Relaxed structures: Sc2MnTiO6

In Sc2MnTiO6, every Ti atom was replaced by Ge, Zr or Mo. Each began in the structure of Sc2MnTiO6, and the atoms and the lattice relaxed within its symmetry.

Sc2MnTiO6 (R3), spin-polarized, relaxed in PBEsol (GPAW):
{"group": "R3", "cell": {"a": 5.228, "c": 14.044}, "sites": [["Mn", "3a", 0, 0, 0.0008], ["O", "9b", 0.007, 0.3641, 0.7822], ["O", "9b", 0.0447, 0.6696, 0.2768], ["Sc", "3a", 0, 0, 0.2168], ["Sc", "3a", 0, 0, 0.7171], ["Ti", "3a", 0, 0, 0.5094]]}

Sc2MnGeO6 (R3), spin-polarized, relaxed in PBEsol (GPAW):
{"group": "R3", "cell": {"a": 5.215, "c": 13.968}, "sites": [["Ge", "3a", 0, 0, 0.4854], ["Mn", "3a", 0, 0, 0.0027], ["O", "9b", 0.0023, 0.3642, 0.2172], ["O", "9b", 0.0038, 0.7174, 0.3918], ["Sc", "3a", 0, 0, 0.2787], ["Sc", "3a", 0, 0, 0.7851]]}

Sc2MnZrO6 (R3), spin-polarized, relaxed in PBEsol (GPAW):
{"group": "R3", "cell": {"a": 5.346, "c": 14.261}, "sites": [["Mn", "3a", 0, 0, 0.0008], ["O", "9b", 0.0009, 0.307, 0.8845], ["O", "9b", 0.0133, 0.7141, 0.388], ["Sc", "3a", 0, 0, 0.2834], ["Sc", "3a", 0, 0, 0.7832], ["Zr", "3a", 0, 0, 0.4939]]}

Sc2MnMoO6 (R3), spin-polarized, relaxed in PBEsol (GPAW) (doubtful):
{"group": "R3", "cell": {"a": 5.235, "c": 14.214}, "sites": [["Mn", "3a", 0, 0, 0.9949], ["Mo", "3a", 0, 0, 0.4851], ["O", "9b", 0.0307, 0.3478, 0.5533], ["O", "9b", 0.0385, 0.6696, 0.0568], ["Sc", "3a", 0, 0, 0.2825], ["Sc", "3a", 0, 0, 0.7863]]}

Sc2MnZrO6 (R3), held on the lattice of Sc2MnTiO6, spin-polarized, relaxed in r2SCAN (VASP):
{"group": "R3", "cell": {"a": 5.261, "c": 14.142}, "sites": [["Mn", "3a", 0, 0, 0.9986], ["O", "9b", 0.0025, 0.305, 0.8854], ["O", "9b", 0.0108, 0.7112, 0.3879], ["Sc", "3a", 0, 0, 0.2836], ["Sc", "3a", 0, 0, 0.782], ["Zr", "3a", 0, 0, 0.4947]]}

Sc2MnZrO6 (R3), held on the lattice of Sc2MnTiO6, spin-polarized, relaxed in PBEsol (GPAW):
{"group": "R3", "cell": {"a": 5.228, "c": 14.043}, "sites": [["Mn", "3a", 0, 0, 0.9995], ["O", "9b", 0.0026, 0.3046, 0.8853], ["O", "9b", 0.0107, 0.7112, 0.3877], ["Sc", "3a", 0, 0, 0.2834], ["Sc", "3a", 0, 0, 0.7822], ["Zr", "3a", 0, 0, 0.4948]]}
